Crystal record: Co2InCu (Cm)

This crystal was modelled from Co2AgCu (Cm; itself made from Cu by substitution) by replacing Ag by In.

We optimised the atoms and lattice with plane-wave PBEsol in GPAW, keeping the symmetry. We then ran r2SCAN (our DFT code) on the result.

Computing times, on virtual CPUs of a shared Intel Xeon (Granite Rapids) server
Method | k-points | One run
PBEsol (GPAW) | 15×15×8 | 6.6 min on 8 CPUs
r2SCAN (our DFT code) | 15×15×8 | not given
One run is the wall time to compute the 4-atom cell from scratch, at fixed geometry with those k-points, plus any analysis of its bands, orbitals and charges, which differs between methods.

The Fermi velocity is from interpolated bands, which at times puts it 10 to 20% too low. The density of states is a broadened average over interpolated bands, and can be 20% or more from the value at the Fermi level itself. The spins were started parallel, and another order may lie lower.

The crystal is monoclinic (Cm). Its primitive cell in extended XYZ format, in Å:
4
Lattice="4.3034 -1.3958 -0.1375 4.3034 1.3958 -0.1375 -0.9346 0 4.3686" pbc="T T T"
Co 3.765 0 1.895
Co 6.261 0 0.946
Cu 0.057 0 0.072
In 1.425 0 3.227

In PBEsol it is unstable against its elements.

Property | Method and value
Formation energy (eV/atom) | PBEsol gives 0.208
Spin moment per atom (μB) | PBEsol gives 0.65, r2SCAN gives 0.81
Volume per atom (Å³) | PBEsol gives 13.03
Density of states at E_F (states/eV per atom) | PBEsol gives 1.00, r2SCAN gives 0.64
Mean Fermi velocity (10⁵ m/s) | PBEsol gives 2.3, r2SCAN gives 3.8

It has no band gap in PBEsol, and the states at the Fermi level are mainly Co d. The machine-learned potential MACE-MPA-0 has no result, as it relaxes the crystal to another structure.